Relaxed structures: BaO2F

In BaO2F, one O atom in 16 (4-fold site) was replaced by P or S. All runs used one cell of 32 atoms, in which the atoms and the lattice relaxed.

BaO2F (R3m), relaxed in r2SCAN:
{"group": "R3m", "cell": {"a": 4.768, "c": 9.457}, "sites": [["Ba", "3a", 0, 0, 0.9977], ["F", "3a", 0, 0, 0.7271], ["O", "3a", 0, 0, 0.2849], ["O", "3a", 0, 0, 0.4254]]}

BaO2F (R3m), relaxed in PBEsol:
{"group": "R3m", "cell": {"a": 4.722, "c": 9.374}, "sites": [["Ba", "3a", 0, 0, 0.9984], ["F", "3a", 0, 0, 0.7282], ["O", "3a", 0, 0, 0.2835], ["O", "3a", 0, 0, 0.425]]}

BaO2F (R3m), relaxed in HSE06:
{"group": "R3m", "cell": {"a": 4.792, "c": 9.524}, "sites": [["Ba", "3a", 0, 0, 0.9989], ["F", "3a", 0, 0, 0.7313], ["O", "3a", 0, 0, 0.2838], ["O", "3a", 0, 0, 0.4211]]}

BaO2F (R3m), relaxed in HISS:
{"group": "R3m", "cell": {"a": 4.761, "c": 9.461}, "sites": [["Ba", "3a", 0, 0, 0.9994], ["F", "3a", 0, 0, 0.7296], ["O", "3a", 0, 0, 0.2847], ["O", "3a", 0, 0, 0.4214]]}

P substituting for O (4-fold site) in BaO2F (R3m), 1 in 16, relaxed in r2SCAN:
{"group": "R3m", "cell": {"a": 9.574, "c": 19.909}, "sites": [["Ba", "3a", 0, 0, 0.0028], ["Ba", "3a", 0, 0, 0.4994], ["Ba", "9b", 0.041, 0.5205, 0.4953], ["Ba", "9b", 0.168, 0.3359, 0.3391], ["F", "3a", 0, 0, 0.3701], ["F", "3a", 0, 0, 0.8675], ["F", "9b", 0.0029, 0.5014, 0.3686], ["F", "9b", 0.0915, 0.5458, 0.8768], ["O", "3a", 0, 0, 0.1381], ["O", "3a", 0, 0, 0.6466], ["O", "3a", 0, 0, 0.7152], ["O", "9b", 0.0029, 0.5014, 0.6353], ["O", "9b", 0.0064, 0.5032, 0.7026], ["O", "9b", 0.0148, 0.5074, 0.1372], ["O", "9b", 0.0192, 0.5096, 0.2076], ["P", "3a", 0, 0, 0.213]]}

P substituting for O (4-fold site) in BaO2F (R3m), 1 in 16, relaxed in HSE06:
{"group": "R3m", "cell": {"a": 9.668, "c": 20.153}, "sites": [["Ba", "3a", 0, 0, 0.0079], ["Ba", "3a", 0, 0, 0.4928], ["Ba", "9b", 0.0486, 0.5243, 0.4958], ["Ba", "9b", 0.1819, 0.3638, 0.3391], ["F", "3a", 0, 0, 0.3693], ["F", "3a", 0, 0, 0.8734], ["F", "9b", 0.0973, 0.5487, 0.881], ["F", "9b", 0.1701, 0.3402, 0.7043], ["O", "3a", 0, 0, 0.1416], ["O", "3a", 0, 0, 0.6465], ["O", "3a", 0, 0, 0.7189], ["O", "9b", 0.0105, 0.5053, 0.699], ["O", "9b", 0.0148, 0.5074, 0.1339], ["O", "9b", 0.015, 0.5075, 0.6354], ["O", "9b", 0.021, 0.5105, 0.203], ["P", "3a", 0, 0, 0.2156]]}

S substituting for O (4-fold site) in BaO2F (R3m), 1 in 16, relaxed in r2SCAN:
{"group": "R3m", "cell": {"a": 9.57, "c": 19.25}, "sites": [["Ba", "3a", 0, 0, 0], ["Ba", "3a", 0, 0, 0.5004], ["Ba", "9b", 0.0161, 0.5081, 0.4968], ["Ba", "9b", 0.1761, 0.3523, 0.3326], ["F", "3a", 0, 0, 0.3659], ["F", "3a", 0, 0, 0.8685], ["F", "9b", 0.0074, 0.5037, 0.8632], ["F", "9b", 0.1768, 0.3536, 0.6973], ["O", "3a", 0, 0, 0.172], ["O", "3a", 0, 0, 0.6429], ["O", "3a", 0, 0, 0.7156], ["O", "9b", 0.0012, 0.5006, 0.2099], ["O", "9b", 0.0017, 0.5008, 0.1397], ["O", "9b", 0.1803, 0.3605, 0.0354], ["O", "9b", 0.1821, 0.3641, 0.9665], ["S", "3a", 0, 0, 0.251]]}

S substituting for O (4-fold site) in BaO2F (R3m), 1 in 16, relaxed in PBEsol:
{"group": "R3m", "cell": {"a": 9.477, "c": 19.118}, "sites": [["Ba", "3a", 0, 0, 0.0004], ["Ba", "3a", 0, 0, 0.5008], ["Ba", "9b", 0.0151, 0.5075, 0.4974], ["Ba", "9b", 0.1762, 0.3525, 0.3328], ["F", "3a", 0, 0, 0.3652], ["F", "3a", 0, 0, 0.8694], ["F", "9b", 0.0061, 0.503, 0.8641], ["F", "9b", 0.1775, 0.3551, 0.6981], ["O", "3a", 0, 0, 0.1727], ["O", "3a", 0, 0, 0.6417], ["O", "3a", 0, 0, 0.7147], ["O", "9b", 0.0008, 0.5004, 0.209], ["O", "9b", 0.0012, 0.5006, 0.1385], ["O", "9b", 0.1809, 0.3619, 0.0351], ["O", "9b", 0.1831, 0.3661, 0.9658], ["S", "3a", 0, 0, 0.253]]}
